Relaxed structures: GeSi4

In GeSi4, one Ge atom in 6 was replaced by Ga, As or Bi. All runs used one cell of 30 atoms, in which the atoms and the lattice relaxed.

GeSi4 (C2/m), relaxed in PBEsol (VASP):
{"group": "C2/m", "cell": {"a": 6.71, "b": 3.876, "c": 15.936, "beta": 98.03}, "sites": [["Ge", "4i", 0.0749, 0.5, 0.7248], ["Si", "4i", 0.0248, 0, 0.0746], ["Si", "4i", 0.1257, 0.5, 0.8768], ["Si", "4i", 0.1747, 0, 0.5244], ["Si", "4i", 0.2243, 0, 0.673]]}

Ga substituting for Ge in GeSi4 (C2/m), 1 in 6, relaxed in PBEsol (VASP):
30
Lattice="-5.8168 -3.3583 -0.0007 5.819 -3.3622 0.0004 1.9404 1.1203 15.7492" pbc="T T T"
Si -1.934 -3.362 1.181
Si 1.935 -3.364 1.182
Si 5.819 -3.357 1.181
Si -0.001 -4.482 1.934
Si -1.941 -1.12 1.946
Si 1.938 -1.122 1.946
Ga 0.005 -4.479 4.327
Ge -1.937 -1.118 4.358
Ge 1.942 -1.12 4.358
Si 1.93 -5.596 5.138
Si -0.001 -2.252 5.138
Si 3.889 -2.236 5.138
Si -3.866 -2.243 7.486
Si 0.003 -2.228 7.487
Si 3.875 -2.244 7.486
Si 1.937 -3.363 8.248
Si -1.931 -3.361 8.252
Si 5.821 -3.355 8.253
Si -1.933 -3.359 10.602
Si 1.941 -3.361 10.597
Si 5.822 -3.358 10.603
Ge 0.004 -4.479 11.417
Ge 3.88 -4.48 11.409
Ge 1.941 -1.122 11.409
Si 0.005 -4.478 13.818
Si 3.877 -4.479 13.813
Si 1.94 -1.124 13.813
Si -3.877 -2.245 14.57
Si -0.005 -2.236 14.571
Si 3.883 -2.239 14.572

As substituting for Ge in GeSi4 (C2/m), 1 in 6, relaxed in PBEsol (VASP):
30
Lattice="-5.8096 -3.3542 0.028 5.8049 -3.346 -0.014 1.8794 1.0851 15.7511" pbc="T T T"
Si -1.941 -3.347 1.187
Si 1.946 -3.341 1.173
Si 0.003 -0.005 1.173
Si 0.006 -4.461 1.898
Si -1.928 -1.115 1.927
Si 1.942 -1.11 1.913
As -0.032 -4.483 4.34
Ge -1.957 -1.135 4.31
Ge 1.91 -1.124 4.296
Si -3.87 -2.256 5.191
Si 3.822 -2.259 5.168
Si -0.018 -2.221 5.177
Si 1.887 -5.594 7.514
Si -0.034 -2.266 7.514
Si 3.844 -2.246 7.506
Si -1.974 -3.367 8.281
Si 1.906 -3.364 8.272
Si -0.031 -0.023 8.267
Si -1.984 -3.375 10.627
Si 1.892 -3.373 10.62
Si -0.043 -0.028 10.613
Ge -0.044 -4.491 11.432
Ge -1.974 -1.141 11.442
Ge 1.896 -1.137 11.428
Si -0.059 -4.499 13.836
Si -1.989 -1.151 13.839
Si 1.881 -1.144 13.825
Si 1.88 -5.604 14.588
Si -0.046 -2.267 14.588
Si 3.815 -2.263 14.571

Bi substituting for Ge in GeSi4 (C2/m), 1 in 6, relaxed in PBEsol (VASP):
30
Lattice="-5.8533 -3.3794 0.0221 5.848 -3.3702 -0.011 1.9059 1.1004 15.8777" pbc="T T T"
Si -1.978 -3.354 1.138
Si 1.985 -3.352 1.127
Si 0.007 -0.033 1.127
Si 0.007 -4.494 1.684
Si 3.907 -4.489 1.919
Si 1.961 -1.118 1.919
Ge -1.969 -1.141 4.339
Ge 1.928 -1.131 4.328
Bi -0.031 -4.515 4.355
Si -3.741 -2.363 5.309
Si 3.697 -2.363 5.291
Si -0.016 -2.055 5.298
Si -3.916 -2.279 7.639
Si 3.857 -2.271 7.623
Si -0.031 -2.249 7.628
Si -1.969 -3.396 8.388
Si 1.912 -3.394 8.366
Si 5.823 -3.374 8.366
Si -1.978 -3.403 10.736
Si 1.903 -3.399 10.713
Si 5.812 -3.379 10.714
Ge -0.031 -4.515 11.549
Ge 3.861 -4.512 11.508
Ge 1.918 -1.147 11.508
Si -0.036 -4.519 13.946
Si 3.845 -4.517 13.91
Si 1.906 -1.158 13.91
Si 3.868 -2.265 14.649
Si -3.938 -2.291 14.677
Si -0.053 -2.262 14.666
